Triclinic PbGeCl2I2 from first principles

This crystal was built from PbClI (C2/m) by replacing 50% of the Pb by Sn in an ordered pattern, then replacing Sn by Ge.

How was it computed?
The geometry is from rVV10 (our DFT code, 420 eV cutoff) under symmetry constraints. Single-point runs followed with the hybrid HSE06 (our DFT code) and the hybrid DD-PBE0 (VASP).

Computing times, on virtual CPUs of a shared AMD EPYC server
Method | k-points | One run
rVV10 (our DFT code) | 4×3×3 | 89 s on 1 CPU
HSE06 (our DFT code) | 2×2×2 | 76 s on 1 CPU
DD-PBE0 (VASP) | 2×2×2 | not given
One run is the wall time to compute the 12-atom cell from scratch, at fixed geometry with those k-points, plus any analysis of its bands, orbitals and charges, which differs between methods. One run of DD-PBE0 (VASP) leaves out the run for its permittivity.

Spin-orbit coupling is left out of the properties listed below, though the crystal holds I and Pb. The formation energy's elemental references include the I2 molecule. DD-PBE0 is a dielectric-dependent global hybrid on PBE, whose share of exact exchange is 1/ε∞. By the cell's electronic permittivity in r2SCAN, 1/ε∞ is 19.4%. The geometry comes from the rVV10 functional, which tends to make lattice constants too large, by up to about 3%.

Where are the atoms?
The crystal is triclinic (P-1). Its primitive cell in extended XYZ format, in Å:
12
Lattice="6.0601 2.0993 0.0697 -6.1746 6.6248 0.1275 4.6121 -2.0702 7.6808" pbc="T T T"
Cl 3.545 -0.164 4.583
Cl 3.638 4.511 4.472
Cl 0.802 6.505 3.505
Cl 1.01 2.456 3.197
I 6.12 2.022 6.529
I -0.06 4.323 6.555
I -1.56 4.594 1.352
I 4.495 2.369 1.32
Pb 2.29 0.059 1.91
Pb 2.265 2.233 5.869
Ge 2.566 4.335 2.278
Ge 1.875 6.681 5.699

What does the calculation predict?
Property | Method and value
Band gap (eV) | rVV10 gives 2.22, HSE06 gives 3.15, DD-PBE0 gives 3.48
Formation energy (eV/atom) | rVV10 gives −1.000
Volume per atom (Å³) | rVV10 gives 34.13
Bulk modulus (GPa) | rVV10 gives 16

In rVV10 the gap is nearly direct; the valence edge is mainly I p; the conduction edge is mainly Pb p and Ge p. r2SCAN+rVV10 in our DFT code has no result, as its relaxation didn't settle in 14 steps.

What is known of its stability?
At 0 K, rVV10 finds no imaginary vibration at the zone centre.